Relaxed structures: ThRhSb

Films of ThRhSb with (110) faces were cut to different thicknesses. Each has the bulk's composition, and bare surfaces. The in-plane lattice was held at the bulk's, and all atoms relaxed.

The (110) surface of ThRhSb (F-43m), 4.7 Å film, relaxed in r2SCAN (doubtful):
6
Lattice="6.7036 0 0 0 4.7401 0 0 0 15.3476" pbc="T T F"
Sb 6.683 2.37 6.352
Th 3.345 2.37 6.626
Rh 5.055 0 6.839
Rh 1.703 2.37 8.509
Th 6.697 0 8.722
Sb 3.331 0 8.996

The (110) surface of ThRhSb (F-43m), 4.7 Å film, relaxed in PBEsol:
6
Lattice="6.6401 0 0 0 4.6953 0 0 0 15.3476" pbc="T T F"
Sb 6.613 2.348 6.384
Th 3.314 2.348 6.607
Rh 5.014 0 6.834
Rh 1.693 2.348 8.513
Th 6.634 0 8.74
Sb 3.293 0 8.964

The (110) surface of ThRhSb (F-43m), 7.0 Å film, relaxed in r2SCAN:
9
Lattice="6.7036 0 0 0 4.7401 0 0 0 17.6952" pbc="T T F"
Sb 0.048 2.37 6.405
Th 3.394 2.37 6.514
Rh 4.917 0 6.759
Sb 3.249 0 8.848
Th 6.633 0 8.848
Rh 1.891 2.37 8.848
Rh 4.917 0 10.937
Th 3.394 2.37 11.181
Sb 0.048 2.37 11.29

The (110) surface of ThRhSb (F-43m), 7.0 Å film, relaxed in PBEsol:
9
Lattice="6.6401 0 0 0 4.6953 0 0 0 17.6952" pbc="T T F"
Sb 0.049 2.348 6.439
Th 3.36 2.348 6.518
Rh 4.876 0 6.756
Sb 3.221 0 8.848
Th 6.571 0 8.848
Rh 1.856 2.348 8.848
Rh 4.876 0 10.939
Th 3.36 2.348 11.177
Sb 0.049 2.348 11.257

The (110) surface of ThRhSb (F-43m), 9.4 Å film, relaxed in r2SCAN:
12
Lattice="6.7036 0 0 0 4.7401 0 0 0 20.0429" pbc="T T F"
Sb 0.023 2.37 6.369
Th 3.353 2.37 6.541
Rh 4.927 0 6.761
Th 6.684 0 8.747
Rh 1.813 2.37 8.79
Sb 3.309 0 8.896
Sb 6.661 2.37 11.147
Rh 5.165 0 11.253
Th 3.333 2.37 11.296
Rh 1.576 2.37 13.282
Th 0.001 0 13.502
Sb 3.375 0 13.674

The (110) surface of ThRhSb (F-43m), 9.4 Å film, relaxed in PBEsol:
12
Lattice="6.6401 0 0 0 4.6953 0 0 0 20.0429" pbc="T T F"
Sb 0.013 2.348 6.418
Th 3.319 2.348 6.554
Rh 4.894 0 6.777
Th 6.623 0 8.771
Rh 1.788 2.348 8.789
Sb 3.285 0 8.904
Sb 6.605 2.348 11.139
Rh 5.108 0 11.254
Th 3.302 2.348 11.272
Rh 1.574 2.348 13.266
Th 6.639 0 13.489
Sb 3.333 0 13.624

The (110) surface of ThRhSb (F-43m), 11.7 Å film, relaxed in r2SCAN:
15
Lattice="6.7036 0 0 0 4.7401 0 0 0 22.3905" pbc="T T F"
Sb 0.024 2.37 6.359
Th 3.354 2.37 6.511
Rh 4.933 0 6.748
Th 6.659 0 8.757
Rh 1.816 2.37 8.758
Sb 3.29 0 8.86
Rh 5.018 0 11.195
Sb 0.033 2.37 11.195
Th 3.398 2.37 11.195
Sb 3.29 0 13.531
Th 6.659 0 13.633
Rh 1.816 2.37 13.633
Rh 4.933 0 15.643
Th 3.354 2.37 15.88
Sb 0.024 2.37 16.032

The (110) surface of ThRhSb (F-43m), 11.7 Å film, relaxed in PBEsol:
15
Lattice="6.6401 0 0 0 4.6953 0 0 0 22.3905" pbc="T T F"
Sb 0.015 2.348 6.416
Th 3.32 2.348 6.539
Rh 4.893 0 6.775
Th 6.6 0 8.787
Rh 1.788 2.348 8.781
Sb 3.263 0 8.882
Rh 4.978 0 11.195
Sb 0.04 2.348 11.195
Th 3.366 2.348 11.195
Sb 3.263 0 13.508
Th 6.6 0 13.603
Rh 1.788 2.348 13.61
Rh 4.893 0 15.616
Th 3.32 2.348 15.851
Sb 0.015 2.348 15.974

The (110) surface of ThRhSb (F-43m), 11.7 Å film, relaxed in r2SCAN+SOC:
15
Lattice="6.7023 0 0 0 4.7393 0 0 0 22.3905" pbc="T T F"
Sb 0.027 2.37 6.358
Th 3.353 2.37 6.516
Rh 4.925 0 6.741
Th 6.661 0 8.759
Rh 1.806 2.37 8.776
Sb 3.291 0 8.861
Rh 5.026 0 11.195
Sb 0.038 2.37 11.195
Th 3.402 2.37 11.195
Sb 3.291 0 13.53
Th 6.661 0 13.632
Rh 1.806 2.37 13.614
Rh 4.925 0 15.65
Th 3.353 2.37 15.875
Sb 0.027 2.37 16.033
